Computed properties of Pb3SnTi2O9 (P4mm)

Pb3SnTi2O9 was derived from Pb3ZrTi2O9 (P4mm; itself made from PbTiO3 by substitution) by replacing Zr by Sn.

Method
The geometry is from PBE (our DFT code, 420 eV cutoff) under symmetry constraints. Single-point runs followed with the hybrid HSE06 (our DFT code) and local-orbital PBEsol+U (SIESTA; U = 3.5 eV on Ti 3d).

Computing times, on virtual CPUs of a shared Intel Xeon (Granite Rapids) server
Method | k-points | One run
PBE (our DFT code) | 7×7×2 | 1.9 min on 1 CPU
PBEsol+U (SIESTA) | 7×7×2 | not given
r2SCAN (our DFT code) | 7×7×2 | 91 s on 1 CPU
HSE06 (our DFT code) | 4×4×1 | 5.9 min on 1 CPU
One run is the wall time to compute the 15-atom cell from scratch, at fixed geometry with those k-points, plus any analysis of its bands, orbitals and charges, which differs between methods.

Spin-orbit coupling is left out of the properties listed below, though the crystal holds Pb.

Structure
The crystal is tetragonal (P4mm). Its primitive cell in POSCAR format:
Pb3SnTi2O9
1.0
3.8623 0 0
0 3.8623 0
0 0 14.5816
O Ti Sn Pb
9 2 1 3
Direct
0 0.5 0.1491
0.5 0 0.1491
0.5 0.5 0.3351
0 0.5 0.5055
0.5 0 0.5055
0.5 0.5 0.6594
0 0.5 0.8262
0.5 0 0.8262
0.5 0.5 0.9799
0.5 0.5 0.5397
0.5 0.5 0.8602
0.5 0.5 0.2014
0 0 0.0389
0 0 0.3963
0 0 0.7176

Properties
Property | Method and value
Band gap (eV) | PBE gives 1.17, HSE06 gives 2.33, PBEsol+U gives 0.96
Formation energy (eV/atom) | PBE gives −1.988
Volume per atom (Å³) | PBE gives 14.50
Bulk modulus (GPa) | PBE gives 68
Harmonic-mean electron mass (m_e) | PBE gives 0.525, PBEsol+U gives 0.491
Harmonic-mean hole mass (m_e) | PBE gives 0.72, PBEsol+U gives 0.70

In PBE the gap is indirect; the valence edge is mainly O p and Pb s; the conduction edge is mainly Sn s and O p. PBEsol in the program VASP has no result, as it relaxes the crystal to another structure.

Stability
At 0 K, PBE finds no imaginary vibration at the zone centre, though the machine-learned potential SevenNet-l3i5 finds a vibration that is very soft or unstable.